Crystal record: HfSnSi2O8 (Cm)

This crystal was derived from HfTiGe2O8 (Cm; itself made from TiO2 by substitution) by replacing Ti by Sn, then replacing Ge by Si.

How was it computed?
Our DFT code relaxed the cell in PBE, with our DFT code's soft PAW datasets, plane waves to 420 eV, Gaussian smearing of 0.02 eV. That geometry also served for r2SCAN (VASP). A copy was also relaxed with the machine-learned potential MACE-MPA-0.

Computing times, on virtual CPUs of a shared Intel Xeon (Granite Rapids) server
Method | k-points | One run
PBE (our DFT code) | 7×7×3 | 2.1 min on 1 CPU
r2SCAN (VASP) | 7×7×3 | not given
MACE-MPA-0 | n/a | under 1 s on 1 CPU
One run is the wall time to compute the 12-atom cell from scratch, at fixed geometry with those k-points, plus any analysis of its bands, orbitals and charges, which differs between methods.

A machine-learned potential finds that this structure, once disturbed, distorts and gains at least 11 meV per atom.

Where are the atoms?
The crystal is monoclinic (Cm). Its primitive cell in POSCAR format:
HfSnSi2O8
1.0
5.1938 -1.9017 0.0392
5.1938 1.9017 0.0392
-2.7308 0 6.9303
O Sn Si Hf
8 1 2 1
Direct
0.0443 0.0443 0.7592
0.7598 0.7598 0.883
0.4097 0.4097 0.9576
0.2052 0.2052 0.617
0.0521 0.0521 0.2893
0.838 0.838 0.4148
0.4898 0.4898 0.4919
0.2001 0.2001 0.0856
0.2723 0.2723 0.3831
0.2282 0.2282 0.8672
0.0227 0.0227 0.5096
0.9777 0.9777 0.9916

What does the calculation predict?
Property | Method and value
Band gap (eV) | PBE gives 2.79, r2SCAN gives 3.37
Formation energy (eV/atom) | PBE gives −2.451, MACE-MPA-0 gives −2.655
Volume per atom (Å³) | PBE gives 11.44, MACE-MPA-0 gives 11.43
Harmonic-mean electron mass (m_e) | PBE gives 0.489, r2SCAN gives 0.497

In PBE the gap is indirect; the valence edge is mainly O p; the conduction edge is mainly Sn s and O s.

What is known of its stability?
At 0 K, PBE finds it unstable, with imaginary vibration at the zone centre (down to 157i cm⁻¹).